Monoclinic VSn2TaTe5Se3 from first principles

This crystal was derived from VSn2TaSe8 (P2/m; itself made from SnSe2 by substitution) by replacing 62.5% of the Se by Te in an ordered pattern.

Method
Structure relaxed by r2SCAN+D3(BJ) in the program VASP. Relaxed separately: rev-vdW-DF2 (VASP).

Computing times, on virtual CPUs of a shared AMD EPYC server
Method | k-points | One run
r2SCAN+D3(BJ) (VASP) | 4×8×3 | not given
r2SCAN+D3(BJ) (GPAW) | 4×8×3 | 41 min on 8 CPUs
rev-vdW-DF2 (VASP) | 4×8×3 | not given
r2SCAN (VASP) | 4×8×3 | not given
v2-sregTM (VASP) | 4×8×3 | not given
HSE06+D3(BJ) (VASP) | 3×5×2 | not given
PBEsol+DMFT (w2dynamics) | 10×6×4 | not given
One run is the wall time to compute the 12-atom cell from scratch, at fixed geometry with those k-points, plus any analysis of its bands, orbitals and charges, which differs between methods. DMFT's k-points and times are for primitive cells, which can have fewer atoms, and one run covers its bands and all the iterations of its loop.

The density of states is a broadened average over interpolated bands, and can be 20% or more from the value at the Fermi level itself.

Structure
The crystal is monoclinic (Pm). Its primitive cell in POSCAR format:
VSn2TaTe5Se3
1.0
7.0759 0 0.0014
0 3.7138 0
0.016 0 12.781
V Te Se Sn Ta
1 5 3 2 1
Direct
0.0093 0 0.0011
0.8011 0.5 0.3583
0.1623 0.5 0.1336
0.8536 0.5 0.8708
0.2019 0.5 0.6361
0.6425 0 0.6274
0.3318 0 0.3769
0.7209 0 0.1129
0.2949 0 0.8922
0.9866 0 0.5062
0.5083 0.5 0.0034
0.4867 0.5 0.4812

Properties
Property | r2SCAN+D3(BJ) | rev-vdW-DF2
Formation energy (eV/atom) | −0.362 | −0.306
Volume per atom (Å³) | 27.99 | 27.33
Density of states within 0.4 eV of E_F (states/eV per atom) | 0.45 | 0.53

It has no band gap in r2SCAN+D3(BJ). Dynamical mean-field theory (PBEsol+DMFT in w2dynamics; U = 4.9 eV and J = 0.64 eV on V d; a static U of 3 eV on Se p and 2 eV on Te p) describes the paramagnet at 600 K. Such results depend on U and J, and some true Mott insulators stay metals. The paramagnet is a Fermi liquid. It has a mass enhancement of 1.4 and unscreened d moments of up to 0.9 μB.